Computed properties of TlCdAsBr6 (P312)

The starting structure is a calculated one from the Alexandria database (agm005095166).

Method
Structure relaxed by r2SCAN in our DFT code. Also run on that structure: the hybrid HISS+SOC (our DFT code). Relaxed separately: the hybrid HSE06 (our DFT code) and PBEsol (our DFT code).

Computing times, on virtual CPUs of a shared AMD EPYC server
Method | k-points | One run
r2SCAN (our DFT code) | 4×4×3 | 40 s on 1 CPU
r2SCAN (VASP) | 4×4×3 | not given
PBEsol (our DFT code) | 4×4×3 | 21 s on 1 CPU
r2SCAN-L (VASP) | 4×4×3 | not given
r2SCAN+SOC (our DFT code) | 4×4×3 | 42 s on 2 CPUs
HSE06 (our DFT code) | 4×4×3 | 66 s on 2 CPUs
HISS+SOC (our DFT code) | 2×2×2 | 1.9 min on 2 CPUs
One run is the wall time to compute the 9-atom cell from scratch, at fixed geometry with those k-points, plus any analysis of its bands, orbitals and charges, which differs between methods. Semilocal runs correct the energies, forces and stresses of HISS+SOC (our DFT code) for a coarse k-mesh, and a single run's time leaves them out.

The formation energy's elemental references include the Br2 molecule. HISS is a doubly range-separated hybrid on PBE, with exact exchange only at middle range.

Properties
Property | r2SCAN | HSE06 | PBEsol | HISS+SOC
Band gap (eV) | 2.72 | 3.29 | 2.39 | 3.24
Formation energy (eV/atom) | −0.880 | −0.785 | −0.785 | n/a
Volume per atom (Å³) | 34.47 | 35.41 | 33.13 | n/a
Bulk modulus (GPa) | n/a | n/a | 17 | n/a
Harmonic-mean electron mass (m_e) | 1.275 | n/a | 1.285 | 0.893
Harmonic-mean hole mass (m_e) | 1.41 | n/a | 1.57 | 1.11
Shear modulus (GPa) | n/a | n/a | 6 | n/a
Debye temperature from elasticity (K) | n/a | n/a | 119 | n/a

In r2SCAN the gap is indirect; the valence edge is mainly Br p; the conduction edge is mainly As p and Br p.

Stability
At 0 K, PBEsol finds no imaginary vibration at the zone centre.

Structure
The crystal is trigonal (P312). Its primitive cell in extended XYZ format, in Å:
9
Lattice="7.021 0 0 -3.5105 6.0803 0 0 0 7.2672" pbc="T T T"
As 3.51 2.027 3.634
Br 2.577 0.074 5.199
Br 5.668 2.195 5.199
Br 2.286 3.812 5.199
Br 4.735 3.812 2.069
Br 4.444 0.074 2.069
Br 1.353 2.195 2.069
Cd 0 4.054 3.634
Tl 0 0 0

Tl has 6 Br at 3.31 Å; Cd has 6 Br at 2.78 Å; As has 6 Br at 2.67 Å.